Orthorhombic Be2Cd2SeTe3 from first principles

Be2Cd2SeTe3 was modelled from Mg2Cd2SeTe3 (Amm2; itself made from CdTe by substitution) by replacing Mg by Be.

Method
Our DFT code relaxed the cell in r2SCAN, with our DFT code's soft PAW datasets, plane waves to 500 eV, Gaussian smearing of 0.02 eV. That geometry also served for the hybrid HSE06 (VASP). A copy was also relaxed with PBEsol (our DFT code).

Computing times, on virtual CPUs of a shared AMD EPYC server
Method | k-points | One run
r2SCAN (our DFT code) | 6×4×4 | 74 s on 1 CPU
PBEsol (our DFT code) | 6×4×4 | 30 s on 1 CPU
TASK (VASP) | 6×4×4 | not given
HSE06 (VASP) | 3×2×2 | not given
One run is the wall time to compute the 8-atom cell from scratch, at fixed geometry with those k-points, plus any analysis of its bands, orbitals and charges, which differs between methods.

Spin-orbit coupling is left out of the properties listed below, though the crystal holds Te. For the thermal conductivity, force constants were fitted to randomly displaced supercells, with k-meshes of their own, for the phonons' Boltzmann equation with three-phonon, four-phonon and isotope scattering. The crystal is perfect, ordered and at its 0 K volume, and conduction and scattering by electrons are left out. With r2SCAN or PBEsol, half of about 90 measured crystals came within a fifth and nine in ten within a factor of 2, not counting the softest and most anharmonic, for which no value is given. A random alloy can conduct several times less than an ordered one, and tens of times less if its masses differ widely. A learned potential lacks long-range dipole forces, and is typically 10 to 25% from DFT.

Structure
Orthorhombic, Amm2 (No. 38), with a = 4.158 Å, b = 8.389 Å, c = 12.366 Å
Be 2a (0, 0, 0.9928), 2a (0, 0, 0.4993)
Se 2b (1/2, 0, 0.8983)
Cd 4e (1/2, 0.262, 0.2549)
Te 4d (0, 0.250, 0.1038), 2b (1/2, 0, 0.3923)

Properties
Method | Band gap (eV) | Formation energy (eV/atom) | Volume per atom (Å³) | Mean lattice thermal conductivity at 300 K (W/(m K))
r2SCAN | 1.49 | −0.513 | 26.96 | 6.31
HSE06 | 1.88 | n/a | n/a | n/a
PBEsol | 1.03 | −0.369 | 26.18 | n/a

In r2SCAN the gap is direct; the valence edge is mainly Te p; the conduction edge is mainly Cd s and Be s.

Stability
At 0 K, r2SCAN finds no imaginary vibration at the zone centre.